Relaxed structures: Ag4Cu8O15F

A second F atom was put on O sites at different distances from the first, in F-doped AgCu2O4. All runs used one cell of 28 atoms, in which the atoms and the lattice relaxed.

Ag4Cu8O15F (P1), relaxed in r2SCAN:
28
Lattice="-2.7545 2.6909 -5.0109 2.7043 -2.773 -5.028 -5.5526 -5.5574 -0.0714" pbc="T T T"
Cu -2.844 -4.227 -8.834
Cu -2.793 -1.485 -8.797
O -4.369 -4.583 -7.872
O -1.293 -1.083 -7.81
Ag -0.11 -2.844 -7.488
O -1.839 -4.046 -7.291
O -3.861 -1.619 -7.299
Cu -4.212 -5.668 -6.398
Cu -4.144 -0.086 -6.288
Cu -1.407 -0.035 -6.306
F -4.57 -4.11 -5.374
O 1.003 -4.02 -5.301
O -6.554 -1.646 -5.339
O -0.972 -1.522 -5.336
Ag -2.741 2.676 -4.985
O -4.012 -6.626 -4.842
O -1.537 -4.552 -4.79
Ag -2.719 -2.772 -4.813
O -4.018 -1.097 -4.761
O -1.551 0.994 -4.796
Cu -5.62 -4.226 -3.801
Cu 0.005 -1.384 -3.797
O -4.07 -3.816 -2.85
O -1.527 -1.755 -2.812
Ag -2.818 -5.54 -2.616
O -6.691 -4.408 -2.351
O 1.003 -1.206 -2.273
Cu -4.156 -2.801 -1.298

Ag4Cu8O15F (P1), relaxed in PBEsol:
28
Lattice="-2.7267 2.6704 -5.0254 2.688 -2.7502 -5.0475 -5.5059 -5.5117 -0.0646" pbc="T T T"
Cu -2.813 -4.191 -8.861
Cu -2.758 -1.472 -8.82
O -4.346 -4.537 -7.896
O -1.244 -1.08 -7.838
Ag -0.097 -2.821 -7.52
O -1.812 -3.985 -7.313
O -3.817 -1.631 -7.313
Cu -4.175 -5.622 -6.415
Cu -1.435 -5.523 -6.348
Cu -4.104 -0.089 -6.302
Cu -1.385 -0.036 -6.327
F -4.522 -4.045 -5.393
O -6.504 -1.646 -5.353
O -0.978 -1.537 -5.351
O 1.002 -3.971 -5.322
Ag -2.716 2.656 -5.007
O -3.962 -6.573 -4.852
O -1.542 -4.5 -4.799
Ag -2.693 -2.747 -4.812
O -3.955 -1.09 -4.761
O -1.552 0.982 -4.807
Cu -5.565 -4.191 -3.809
Cu 0.004 -1.373 -3.809
O -3.996 -3.782 -2.866
O -1.536 -1.741 -2.817
Ag -2.789 -5.492 -2.626
O -6.625 -4.396 -2.345
O 1.006 -1.174 -2.281

Ag4Cu8O15F (P1), relaxed in r2SCAN+rVV10:
28
Lattice="-2.7435 2.6783 -4.9703 2.6899 -2.7604 -4.9855 -5.5264 -5.5316 -0.073" pbc="T T T"
Ag -0.039 -0.099 -9.915
Cu -2.832 -4.207 -8.763
Cu -2.785 -1.478 -8.727
O -4.366 -4.589 -7.836
O -1.277 -1.041 -7.783
Ag -0.115 -2.834 -7.385
O -1.866 -4.012 -7.202
O -3.81 -1.636 -7.209
Cu -4.189 -5.639 -6.345
Cu -1.405 -0.032 -6.26
Cu -4.123 -0.091 -6.24
F -4.584 -4.067 -5.365
O 0.964 -3.989 -5.291
O -6.492 -1.653 -5.326
O -0.937 -1.53 -5.329
O -3.971 -6.566 -4.779
Ag -2.712 -2.76 -4.759
O -1.553 -4.558 -4.724
O -3.979 -1.064 -4.694
O -1.567 0.96 -4.733
Cu -5.596 -4.208 -3.774
Cu 0.007 -1.377 -3.771
O -4.037 -3.771 -2.857
O -1.528 -1.782 -2.82
Ag -2.805 -5.514 -2.603
O -6.641 -4.403 -2.311
O 0.969 -1.18 -2.231
Cu -4.139 -2.789 -1.289

Ag2Cu4O7F (P1), close pair, relaxed in r2SCAN:
28
Lattice="-2.7946 2.7501 -4.9092 2.7938 -2.8623 -4.9671 -5.5458 -5.5703 -0.06" pbc="T T T"
Cu -2.757 -1.487 -8.659
F -4.26 -4.733 -7.775
O -1.226 -1.041 -7.75
Ag -0.031 -2.908 -7.302
O -1.817 -4.031 -7.134
O -3.758 -1.585 -7.129
Cu -4.125 -5.802 -6.197
Cu -1.407 -5.598 -6.246
Cu -1.38 -0.063 -6.203
F -4.651 -4.158 -5.344
O 1.021 -4.136 -5.305
O -6.533 -1.563 -5.316
O -0.828 -1.566 -5.323
Ag -2.766 2.693 -4.92
O -1.506 -4.664 -4.658
Ag -2.687 -2.803 -4.719
O -3.98 -1.066 -4.682
O -1.611 0.898 -4.657
O -3.878 -6.701 -4.638
Cu -5.509 -1.384 -3.779
Cu -5.67 -4.233 -3.737
Cu 0.059 -1.435 -3.726
O -4.169 -3.626 -2.89
O -1.519 -1.805 -2.839
Ag -2.833 -5.484 -2.445
O -6.687 -4.43 -2.25
O 0.981 -1.263 -2.166
Cu -1.351 -2.798 -1.289

Ag2Cu4O7F (P1), close pair, relaxed in PBEsol:
28
Lattice="-2.7555 2.7192 -4.9728 2.7621 -2.8236 -5.032 -5.4813 -5.507 -0.053" pbc="T T T"
Cu -2.715 -1.475 -8.756
F -4.231 -4.627 -7.851
O -1.183 -1.078 -7.799
Ag -0.021 -2.857 -7.46
O -1.757 -3.969 -7.267
O -3.769 -1.571 -7.251
Cu -4.084 -5.735 -6.277
Cu -1.379 -5.532 -6.341
Cu -1.361 -0.065 -6.269
Cu -4.088 -0.042 -6.258
F -4.565 -4.064 -5.415
O -6.501 -1.569 -5.361
O 1.058 -4.067 -5.319
O -0.888 -1.575 -5.338
Ag -2.737 2.675 -5
O -3.907 -1.097 -4.759
O -3.843 -6.648 -4.714
O -1.494 -4.575 -4.746
Ag -2.641 -2.779 -4.743
O -1.602 0.93 -4.739
Cu -5.583 -4.172 -3.798
Cu -5.444 -1.383 -3.833
Cu 0.042 -1.409 -3.759
O -4.052 -3.633 -2.925
O -1.535 -1.727 -2.817
Ag -2.8 -5.428 -2.446
O -6.595 -4.385 -2.299
O 1.013 -1.231 -2.216

Ag2Cu4O7F (P1), close pair, relaxed in r2SCAN+rVV10:
28
Lattice="-2.7799 2.7333 -4.8825 2.7767 -2.8465 -4.9397 -5.5124 -5.536 -0.0621" pbc="T T T"
Cu -2.741 -1.48 -8.612
F -4.256 -4.721 -7.754
O -1.207 -1.017 -7.728
Ag -0.034 -2.895 -7.253
O -1.833 -3.993 -7.075
O -3.714 -1.596 -7.07
Cu -4.096 -5.759 -6.162
Cu -1.402 -5.566 -6.213
Cu -1.372 -0.065 -6.171
F -4.645 -4.107 -5.34
O 0.997 -4.102 -5.296
O -6.479 -1.567 -5.306
O -0.805 -1.571 -5.311
Ag -2.75 2.678 -4.9
Ag -2.675 -2.79 -4.699
O -3.838 -6.631 -4.592
O -1.511 -4.655 -4.615
O -3.944 -1.043 -4.638
O -1.615 0.867 -4.614
Cu -5.482 -1.374 -3.757
Cu -5.635 -4.21 -3.721
Cu 0.06 -1.427 -3.706
O -4.134 -3.584 -2.895
O -1.519 -1.818 -2.842
Ag -2.814 -5.453 -2.437
O -6.632 -4.414 -2.224
O 0.957 -1.243 -2.137
Cu -1.342 -2.786 -1.283

Ag2Cu4O7F (P1), middle pair, relaxed in r2SCAN:
28
Lattice="-2.8374 2.7368 -5.0265 2.7344 -2.846 -5.0288 -5.5216 -5.5322 -0.1148" pbc="T T T"
Cu -2.905 -4.251 -8.881
Cu -2.798 -1.451 -8.781
O -4.41 -4.625 -7.919
O -1.323 -1.112 -7.789
Ag -5.605 -2.837 -7.594
Ag -0.125 -2.891 -7.473
O -1.848 -4.153 -7.359
O -3.934 -1.54 -7.332
Cu -4.186 -5.704 -6.455
Cu -1.446 -0.032 -6.313
F -4.553 -4.155 -5.436
O -6.632 -1.62 -5.402
O -0.942 -1.508 -5.354
O 1.026 -4.038 -5.323
Ag -2.82 2.71 -5.029
O -3.925 -6.659 -4.904
F -1.481 -4.659 -4.844
O -4.149 -0.954 -4.782
O -1.612 1.029 -4.819
Ag -2.766 -2.649 -4.678
Cu -5.629 -4.206 -3.879
Cu 0.044 -1.398 -3.817
O -4.051 -3.837 -2.946
O -1.509 -1.727 -2.845
O -6.682 -4.359 -2.41
O 1.02 -1.266 -2.28
Cu -4.184 -2.854 -1.41
Cu -1.395 -2.733 -1.298

Ag2Cu4O7F (P1), middle pair, relaxed in PBEsol:
28
Lattice="-2.7994 2.6882 -5.0447 2.7306 -2.8468 -5.0935 -5.4587 -5.4641 -0.1256" pbc="T T T"
Cu -2.845 -4.235 -8.975
Cu -2.735 -1.484 -8.844
O -4.359 -4.566 -7.997
O -1.247 -1.149 -7.835
Ag -5.519 -2.823 -7.662
Ag -0.084 -2.885 -7.574
O -1.787 -4.097 -7.452
O -3.882 -1.564 -7.396
Cu -4.12 -5.661 -6.537
Cu -1.411 -0.071 -6.354
F -4.481 -4.114 -5.5
O 1.052 -4.033 -5.371
O -6.559 -1.634 -5.442
O -0.985 -1.559 -5.362
Ag -2.789 2.656 -5.061
O -3.869 -6.632 -4.989
F -1.462 -4.62 -4.918
O -1.608 0.988 -4.852
O -4.065 -1.011 -4.817
Ag -2.704 -2.659 -4.61
Cu -5.552 -4.167 -3.931
Cu 0.053 -1.404 -3.851
O -3.946 -3.788 -3.013
O -1.505 -1.686 -2.833
O -6.589 -4.321 -2.437
O 1.047 -1.243 -2.318
Cu -4.131 -2.814 -1.439
Cu -1.372 -2.722 -1.304

Ag2Cu4O7F (P1), middle pair, relaxed in r2SCAN+rVV10:
28
Lattice="-2.8231 2.7249 -5.0019 2.7132 -2.8211 -4.9932 -5.4927 -5.5016 -0.1114" pbc="T T T"
Cu -2.896 -4.215 -8.819
Cu -2.793 -1.433 -8.729
O -4.41 -4.612 -7.885
O -1.306 -1.078 -7.768
Ag -5.581 -2.816 -7.549
Ag -0.131 -2.871 -7.416
O -1.872 -4.101 -7.281
O -3.89 -1.552 -7.256
Cu -4.167 -5.663 -6.409
Cu -1.441 -0.023 -6.281
F -4.547 -4.098 -5.422
O -6.575 -1.617 -5.384
O 0.987 -3.989 -5.309
O -0.911 -1.505 -5.349
Ag -2.805 2.699 -4.997
O -3.891 -6.589 -4.847
F -1.502 -4.637 -4.782
O -1.617 1.009 -4.775
Ag -2.757 -2.627 -4.712
O -4.114 -0.912 -4.727
Cu -5.596 -4.18 -3.853
Cu 0.04 -1.387 -3.794
O -4.018 -3.804 -2.934
O -1.519 -1.747 -2.852
O -6.632 -4.355 -2.377
O 0.988 -1.239 -2.246
Cu -4.162 -2.834 -1.395
Cu -1.393 -2.717 -1.288

Ag2Cu4O7F (C2), far pair, relaxed in r2SCAN:
{"group": "C2", "cell": {"a": 7.718, "b": 10.043, "c": 7.96, "beta": 90.14}, "sites": [["Ag", "2a", 0, 0.9945, 0], ["Ag", "2b", 0, 0.4652, 0.5], ["Ag", "4c", 0.2489, 0.2506, 0.2577], ["Cu", "4c", 0.1222, 0.8745, 0.374], ["Cu", "4c", 0.1257, 0.1238, 0.6265], ["Cu", "4c", 0.1311, 0.3731, 0.8847], ["Cu", "4c", 0.1336, 0.6325, 0.1186], ["F", "4c", 0.0477, 0.5319, 0.7852], ["O", "4c", 0.0215, 0.7792, 0.2036], ["O", "4c", 0.0277, 0.2794, 0.7091], ["O", "4c", 0.0473, 0.0277, 0.2668], ["O", "4c", 0.2021, 0.7213, 0.4793], ["O", "4c", 0.2075, 0.2282, 0.9974], ["O", "4c", 0.2243, 0.97, 0.5448], ["O", "4c", 0.2372, 0.478, 0.0471]]}

Ag2Cu4O7F (C2), far pair, relaxed in PBEsol:
{"group": "C2", "cell": {"a": 7.648, "b": 10.109, "c": 7.874, "beta": 90.11}, "sites": [["Ag", "2a", 0, 0.4627, 0], ["Ag", "2b", 0, 0.9966, 0.5], ["Ag", "4c", 0.249, 0.2516, 0.7573], ["Cu", "4c", 0.1216, 0.8743, 0.8738], ["Cu", "4c", 0.126, 0.1237, 0.126], ["Cu", "4c", 0.1299, 0.3732, 0.3843], ["Cu", "4c", 0.1327, 0.6325, 0.6176], ["F", "4c", 0.0489, 0.5319, 0.281], ["O", "4c", 0.017, 0.7785, 0.7029], ["O", "4c", 0.023, 0.2793, 0.2056], ["O", "4c", 0.0472, 0.0268, 0.7636], ["O", "4c", 0.2009, 0.7221, 0.9829], ["O", "4c", 0.2048, 0.2281, 0.4995], ["O", "4c", 0.2278, 0.97, 0.0449], ["O", "4c", 0.2385, 0.4783, 0.5479]]}

Ag2Cu4O7F (C2), far pair, relaxed in r2SCAN+rVV10:
{"group": "C2", "cell": {"a": 7.667, "b": 9.983, "c": 7.92, "beta": 90.17}, "sites": [["Ag", "2a", 0, 0.9936, 0], ["Ag", "2b", 0, 0.4672, 0.5], ["Ag", "4c", 0.2488, 0.2507, 0.2579], ["Cu", "4c", 0.1222, 0.8746, 0.374], ["Cu", "4c", 0.1258, 0.1238, 0.6264], ["Cu", "4c", 0.1308, 0.373, 0.8848], ["Cu", "4c", 0.1332, 0.6322, 0.1193], ["F", "4c", 0.0523, 0.5341, 0.7849], ["O", "4c", 0.0217, 0.7814, 0.2004], ["O", "4c", 0.0285, 0.2813, 0.7059], ["O", "4c", 0.0507, 0.0298, 0.268], ["O", "4c", 0.1979, 0.7189, 0.4785], ["O", "4c", 0.2043, 0.226, 0.997], ["O", "4c", 0.2241, 0.968, 0.5481], ["O", "4c", 0.2361, 0.4757, 0.051]]}
